Relaxed structures: WMoSSe3

In WMoSSe3, every Mo atom was replaced by Ti or Zr. Each began in the structure of WMoSSe3, and the atoms and the lattice relaxed within its symmetry.

WZrSSe3 (P3m1), relaxed in PBE+D3(BJ) (VASP):
{"group": "P3m1", "cell": {"a": 3.42, "c": 12.589}, "sites": [["S", "1b", "1/3", "2/3", 0.3735], ["Se", "1b", "1/3", "2/3", 0.1257], ["Se", "1c", "2/3", "1/3", 0.6079], ["Se", "1c", "2/3", "1/3", 0.8882], ["W", "1c", "2/3", "1/3", 0.2571], ["Zr", "1b", "1/3", "2/3", 0.7476]]}

WZrSSe3 (P3m1), held on the lattice of WMoSSe3, relaxed in PBE+D3(BJ) (VASP):
{"group": "P3m1", "cell": {"a": 3.246, "c": 12.601}, "sites": [["S", "1b", "1/3", "2/3", 0.378], ["Se", "1b", "1/3", "2/3", 0.1218], ["Se", "1c", "2/3", "1/3", 0.6008], ["Se", "1c", "2/3", "1/3", 0.8948], ["W", "1c", "2/3", "1/3", 0.2572], ["Zr", "1b", "1/3", "2/3", 0.7475]]}
